Relaxed structures: Sn5Ge7

Shear strain was applied to Sn5Ge7 between [0001] and [11-20]. The strain is the decrease of the right angle between them, in hundredths of a radian. Indices refer to the conventional cell of the ordered crystal (P3). On the hexagonal axes of the simpler crystal in which Ge and Sn aren't told apart, [0001] is of the type <0001> and [11-20] is of the type <10-10>. Only the atoms relaxed in the strained cells.

Sn5Ge7 (P3), +1.2% shear strain between [0001] and [11-20], relaxed in PBE (GPAW):
12
Lattice="0.0225 3.7416 -6.4807 0.0225 3.7416 6.4807 7.1286 0.0428 0" pbc="T T T"
Sn 3.108 4.911 -4.283
Ge 0.414 5.021 -4.21
Ge 0.394 1.326 -2.244
Ge 4.165 3.763 -2.16
Ge 6.691 3.783 -2.16
Sn 3.087 1.354 -2.091
Sn 3.107 5.029 -0.107
Sn 6.651 0.042 0
Ge 0.414 4.875 -0.027
Ge 4.006 7.504 0
Sn 4.162 3.763 2.16
Ge 6.841 3.785 2.16

Sn5Ge7 (P3), +2.4% shear strain between [0001] and [11-20], relaxed in PBE (GPAW):
12
Lattice="0.0449 3.7416 -6.4807 0.0449 3.7416 6.4807 7.1286 0.0855 0" pbc="T T T"
Sn 3.138 4.934 -4.283
Ge 0.444 5.021 -4.21
Ge 0.403 1.324 -2.243
Ge 4.187 3.785 -2.16
Ge 6.713 3.825 -2.161
Sn 3.096 1.377 -2.09
Sn 3.136 5.052 -0.107
Sn 6.651 0.084 0
Ge 0.444 4.873 -0.027
Ge 4.051 7.524 0
Sn 4.185 3.785 2.16
Ge 6.863 3.828 2.16

Sn5Ge7 (P3), +3.6% shear strain between [0001] and [11-20], relaxed in PBE (GPAW):
12
Lattice="0.0673 3.7416 -6.4807 0.0673 3.7416 6.4807 7.1286 0.1283 0" pbc="T T T"
Sn 3.168 4.958 -4.283
Ge 0.473 5.02 -4.21
Ge 0.412 1.323 -2.243
Ge 4.21 3.806 -2.161
Ge 6.736 3.867 -2.161
Sn 3.105 1.4 -2.09
Sn 3.164 5.075 -0.107
Sn 6.651 0.126 0
Ge 0.473 4.872 -0.028
Ge 4.096 7.544 0.001
Sn 4.207 3.806 2.16
Ge 6.886 3.871 2.16
